Computed properties of HfTi2Nb3C5N (Cm)

This crystal was derived from HfTi2Nb3N6 (C2/m; itself made from NbN by substitution) by replacing 83.3% of the N by C in an ordered pattern.

How was it computed?
The DFT code relaxed the cell in PBEsol, with the DFT code's soft PAW datasets, plane waves to 420 eV, Gaussian smearing of 0.1 eV. A copy was also relaxed with the machine-learned potential MACE-MPA-0.

Computing times, on virtual CPUs of a shared Intel Xeon (Granite Rapids) server
Method | k-points | One run
PBEsol | 10×5×10 | 2.8 min on 2 CPUs
MACE-MPA-0 | n/a | under 1 s on 1 CPU
One run is the wall time to compute the 12-atom cell from scratch, at fixed geometry with those k-points, plus any analysis of its bands, orbitals and charges, which differs between methods.

The density of states is a broadened average over interpolated bands, and can be 20% or more from the value at the Fermi level itself. The formation energy's elemental references include diamond-cubic C.

Where are the atoms?
The crystal is monoclinic (Cm). Its primitive cell in extended XYZ format, in Å:
12
Lattice="0 3.1276 0 6.2648 0 -0.0085 -1.554 -1.5638 -6.598" pbc="T T T"
C 1.531 0 -4.404
C 4.68 0 -0.018
C 3.18 1.564 -2.212
C -0.025 1.564 -2.248
C 0.029 1.564 -6.578
N 4.73 0 -4.36
Ti 4.714 0 -2.248
Ti 0.065 1.564 -4.388
Nb 3.135 1.564 -0.013
Nb 3.078 1.564 -4.375
Nb 1.573 0 -2.221
Hf 4.71 0 -6.579

What does the calculation predict?
Property | PBEsol | MACE-MPA-0
Formation energy (eV/atom) | −0.952 | −0.882
Volume per atom (Å³) | 10.78 | 11.08
Bulk modulus (GPa) | n/a | 289
Density of states within 0.4 eV of E_F (states/eV per atom) | 0.30 | n/a

It has no band gap in PBEsol, and the states at the Fermi level are mainly Nb d and Ti d.

What is known of its stability?
At 0 K, MACE-MPA-0 finds no imaginary vibration in a supercell of 24 atoms.